Relaxed structures: NpRu2Si2

In NpRu2Si2, every Ru atom was replaced by Co, Pd or Os. Each began in the structure of NpRu2Si2, and the atoms and the lattice relaxed within its symmetry.

NpRu2Si2 (I4/mmm), spin-polarized, relaxed in rMS-RPBEl (VASP):
{"group": "I4/mmm", "cell": {"a": 4.13, "c": 9.533}, "sites": [["Np", "2a", 0, 0, 0], ["Ru", "4d", 0, 0.5, 0.25], ["Si", "4e", 0, 0, 0.3732]]}

NpRu2Si2 (I4/mmm), spin-polarized, relaxed in r2SCAN (our DFT code):
{"group": "I4/mmm", "cell": {"a": 4.179, "c": 9.607}, "sites": [["Np", "2a", 0, 0, 0], ["Ru", "4d", 0, 0.5, 0.25], ["Si", "4e", 0, 0, 0.3677]]}

NpCo2Si2 (I4/mmm), spin-polarized, not the ground state, relaxed in rMS-RPBEl (VASP):
{"group": "I4/mmm", "cell": {"a": 3.811, "c": 9.762}, "sites": [["Co", "4d", 0, 0.5, 0.25], ["Np", "2a", 0, 0, 0], ["Si", "4e", 0, 0, 0.3741]]}

NpPd2Si2 (I4/mmm), spin-polarized, not the ground state, relaxed in LDA (our DFT code):
{"group": "I4/mmm", "cell": {"a": 3.986, "c": 10.146}, "sites": [["Np", "2a", 0, 0, 0], ["Pd", "4d", 0, 0.5, 0.25], ["Si", "4e", 0, 0, 0.3873]]}

NpPd2Si2 (I4/mmm), spin-polarized, not the ground state, relaxed in rMS-RPBEl (VASP):
{"group": "I4/mmm", "cell": {"a": 4.048, "c": 10.23}, "sites": [["Np", "2a", 0, 0, 0], ["Pd", "4d", 0, 0.5, 0.25], ["Si", "4e", 0, 0, 0.3869]]}

NpOs2Si2 (I4/mmm), spin-polarized, relaxed in PBEsol (our DFT code):
{"group": "I4/mmm", "cell": {"a": 4.109, "c": 9.62}, "sites": [["Np", "2a", 0, 0, 0], ["Os", "4d", 0, 0.5, 0.25], ["Si", "4e", 0, 0, 0.3758]]}

NpOs2Si2 (I4/mmm), spin-polarized, relaxed in LDA (our DFT code):
{"group": "I4/mmm", "cell": {"a": 4.076, "c": 9.586}, "sites": [["Np", "2a", 0, 0, 0], ["Os", "4d", 0, 0.5, 0.25], ["Si", "4e", 0, 0, 0.3762]]}

NpOs2Si2 (I4/mmm), spin-polarized, relaxed in rMS-RPBEl (VASP):
{"group": "I4/mmm", "cell": {"a": 4.123, "c": 9.609}, "sites": [["Np", "2a", 0, 0, 0], ["Os", "4d", 0, 0.5, 0.25], ["Si", "4e", 0, 0, 0.3763]]}

NpOs2Si2 (I4/mmm), spin-polarized, relaxed in r2SCAN (our DFT code):
{"group": "I4/mmm", "cell": {"a": 4.185, "c": 9.632}, "sites": [["Np", "2a", 0, 0, 0], ["Os", "4d", 0, 0.5, 0.25], ["Si", "4e", 0, 0, 0.3702]]}

NpOs2Si2 (I4/mmm), spin-polarized, relaxed in HSE06 (our DFT code):
{"group": "I4/mmm", "cell": {"a": 4.185, "c": 9.606}, "sites": [["Np", "2a", 0, 0, 0], ["Os", "4d", 0, 0.5, 0.25], ["Si", "4e", 0, 0, 0.3681]]}
